Relaxed structures: Ni3Au2AgPb2

In Ni3Au2AgPb2, every Ni atom was replaced by Co, Cu or Pd. Each began in the structure of Ni3Au2AgPb2, and the atoms and the lattice relaxed within its symmetry.

Ni3Au2AgPb2 (Amm2), unstable to distortion according to a learned potential, relaxed in PBEsol (VASP):
{"group": "Amm2", "cell": {"a": 4.072, "b": 6.559, "c": 10.489}, "sites": [["Ag", "2a", 0, 0, 0.8741], ["Au", "4d", 0, 0.2331, 0.0923], ["Ni", "2b", 0.5, 0, 0.0591], ["Ni", "4e", 0.5, 0.1985, 0.4332], ["Pb", "2a", 0, 0, 0.3327], ["Pb", "2b", 0.5, 0, 0.6831]]}

Co3Au2AgPb2 (Amm2), spin-polarized, relaxed in r2SCAN (VASP):
{"group": "Amm2", "cell": {"a": 4.206, "b": 5.959, "c": 11.906}, "sites": [["Ag", "2a", 0, 0, 0.8866], ["Au", "4d", 0, 0.2418, 0.5834], ["Co", "2b", 0.5, 0, 0.0581], ["Co", "4e", 0.5, 0.1902, 0.4357], ["Pb", "2a", 0, 0, 0.3095], ["Pb", "2b", 0.5, 0, 0.7077]]}

Co3Au2AgPb2 (Amm2), spin-polarized, relaxed in PBEsol (VASP):
{"group": "Amm2", "cell": {"a": 4.217, "b": 5.801, "c": 11.527}, "sites": [["Ag", "2a", 0, 0, 0.884], ["Au", "4d", 0, 0.2421, 0.5836], ["Co", "2b", 0.5, 0, 0.0602], ["Co", "4e", 0.5, 0.1992, 0.4322], ["Pb", "2a", 0, 0, 0.3156], ["Pb", "2b", 0.5, 0, 0.7086]]}

Cu3Au2AgPb2 (Amm2), relaxed in PBEsol (VASP):
{"group": "Amm2", "cell": {"a": 3.728, "b": 6.395, "c": 12.308}, "sites": [["Ag", "2a", 0, 0, 0.9049], ["Au", "4d", 0, 0.221, 0.5794], ["Cu", "2b", 0.5, 0, 0.0677], ["Cu", "4e", 0.5, 0.1958, 0.4295], ["Pb", "2a", 0, 0, 0.2886], ["Pb", "2b", 0.5, 0, 0.721]]}

Pd3Au2AgPb2 (Amm2), relaxed in PBEsol (VASP):
{"group": "Amm2", "cell": {"a": 4.671, "b": 5.992, "c": 10.229}, "sites": [["Ag", "2a", 0, 0, 0.844], ["Au", "4d", 0, 0.2395, 0.0799], ["Pb", "2a", 0, 0, 0.3331], ["Pb", "2b", 0.5, 0, 0.6679], ["Pd", "2b", 0.5, 0, 0.162], ["Pd", "4e", 0.5, 0.25, 0.9166]]}

Pd3Au2AgPb2 (Amm2), held on the lattice of Ni3Au2AgPb2, relaxed in r2SCAN (VASP):
{"group": "Amm2", "cell": {"a": 4.025, "b": 6.797, "c": 10.748}, "sites": [["Ag", "2a", 0, 0, 0.9103], ["Au", "4d", 0, 0.2073, 0.5848], ["Pb", "2a", 0, 0, 0.2901], ["Pb", "2b", 0.5, 0, 0.7153], ["Pd", "2b", 0.5, 0, 0.1043], ["Pd", "4e", 0.5, 0.2101, 0.4052]]}

Pd3Au2AgPb2 (Amm2), held on the lattice of Ni3Au2AgPb2, relaxed in PBEsol (VASP):
{"group": "Amm2", "cell": {"a": 4.071, "b": 6.548, "c": 10.508}, "sites": [["Ag", "2a", 0, 0, 0.8998], ["Au", "4d", 0, 0.2137, 0.5842], ["Pb", "2a", 0, 0, 0.2977], ["Pb", "2b", 0.5, 0, 0.7073], ["Pd", "2b", 0.5, 0, 0.1133], ["Pd", "4e", 0.5, 0.2151, 0.4068]]}
